Hexagonal ScAlGe from first principles

The starting structure is a calculated one from the Alexandria database (agm002197592).

How was it computed?
We optimised the atoms and lattice with plane-wave r2SCAN in our DFT code, keeping the symmetry. For comparison we relaxed it with PBEsol (our DFT code).

Computing times, on virtual CPUs of a shared AMD EPYC server
Method | k-points | One run
r2SCAN (our DFT code) | 5×5×8 | 38 s on 1 CPU
PBEsol (our DFT code) | 5×5×8 | 25 s on 1 CPU
r2SCAN+SOC (VASP) | 5×5×8 | not given
rSCAN (VASP) | 5×5×8 | not given
OFR2 (VASP) | 5×5×8 | not given
HSE06 (our DFT code) | 5×5×8 | 61 s on 4 CPUs
sX-LDA (VASP) | 6×6×8 | not given
One run is the wall time to compute the 9-atom cell from scratch, at fixed geometry with those k-points, plus any analysis of its bands, orbitals and charges, which differs between methods. sX-LDA (VASP) takes its exact exchange from every second k-point along each axis.

The resistivity is only the part that phonons cause in a perfect, ordered crystal, by the Boltzmann equation with harmonic phonons and no thermal expansion. In tests, half of 74 compounds measured 1.1 to 2 times r2SCAN's value, or 1.2 to 2.1 times PBEsol's, in part from their defects. A quarter measured more, carbides often several times as much, and a few about a third less than was computed. The mean over directions is the inverse of the mean conductivity, and is near a polycrystal's value.

What does the calculation predict?
Formation energy (eV/atom): r2SCAN gives −0.575, PBEsol gives −0.586
Volume per atom (Å³): r2SCAN gives 17.82, PBEsol gives 17.51
Resistivity from phonons at 300 K (mean over directions), in μΩ cm: r2SCAN gives 98, PBEsol gives 89
Bulk modulus (GPa): PBEsol gives 92

It has no band gap in r2SCAN, and the states at the Fermi level are mainly Sc d. It has none in HSE06 or sX-LDA either.

What has been measured?
A sample of this composition has been made, with a cell that fits Cmcm (quoted by Materials Cloud (n.d.)).

What is known of its stability?
At 0 K, r2SCAN finds no imaginary vibration in a supercell of 108 atoms.

Where are the atoms?
The crystal is hexagonal (P-62m). Its primitive cell in fractional coordinates:
a, b, c = 6.876, 6.876, 3.917 Å; α, β, γ = 90°, 90°, 120°
Al 0 0.2608 0.5
Al 0.2608 0 0.5
Al 0.7392 0.7392 0.5
Sc 0 0.6114 0
Sc 0.6114 0 0
Sc 0.3886 0.3886 0
Ge 0 0 0
Ge 0.6667 0.3333 0.5
Ge 0.3333 0.6667 0.5